Relaxed structures: FePtNi

Films of FePtNi with (100) faces were cut to different thicknesses. Each has the bulk's composition, and bare surfaces. Indices refer to the conventional cell of the ordered crystal (Imm2). The in-plane lattice was held at the bulk's, and all atoms relaxed.

The (100) surface of FePtNi (Imm2), 4.0 Å film, spin-polarized, relaxed in PBE (VASP):
9
Lattice="3.6207 0 0 0 8.023 0 0 0 15.6779" pbc="T T F"
Pt 1.81 4.006 6.494
Ni 1.81 1.413 6.661
Fe 1.81 6.595 6.658
Fe 0 2.71 7.839
Ni 0 5.371 7.839
Pt 0 8.006 7.839
Ni 1.81 1.413 9.017
Fe 1.81 6.595 9.02
Pt 1.81 4.006 9.184

The (100) surface of FePtNi (Imm2), 5.4 Å film, spin-polarized, relaxed in PBE (VASP):
12
Lattice="3.6207 0 0 0 8.023 0 0 0 17.0168" pbc="T T F"
Pt 1.81 4.03 6.585
Fe 1.81 6.58 6.637
Ni 1.81 1.447 6.65
Pt 0 7.998 7.639
Fe 0 2.663 7.791
Ni 0 5.363 7.859
Ni 1.81 1.351 9.157
Fe 1.81 6.675 9.226
Pt 1.81 3.986 9.378
Pt 0 0.018 10.432
Fe 0 2.569 10.38
Ni 0 5.459 10.367

The (100) surface of FePtNi (Imm2), 6.7 Å film, spin-polarized, relaxed in PBE (VASP):
15
Lattice="3.6207 0 0 0 8.023 0 0 0 18.3558" pbc="T T F"
Pt 1.81 4.015 6.54
Ni 1.81 1.426 6.688
Fe 1.81 6.618 6.667
Pt 0 8.009 7.737
Fe 0 2.638 7.78
Ni 0 5.396 7.826
Ni 1.81 1.347 9.178
Pt 1.81 3.997 9.178
Fe 1.81 6.65 9.178
Ni 0 5.396 10.53
Fe 0 2.638 10.575
Pt 0 8.009 10.619
Ni 1.81 1.426 11.667
Fe 1.81 6.618 11.689
Pt 1.81 4.015 11.816
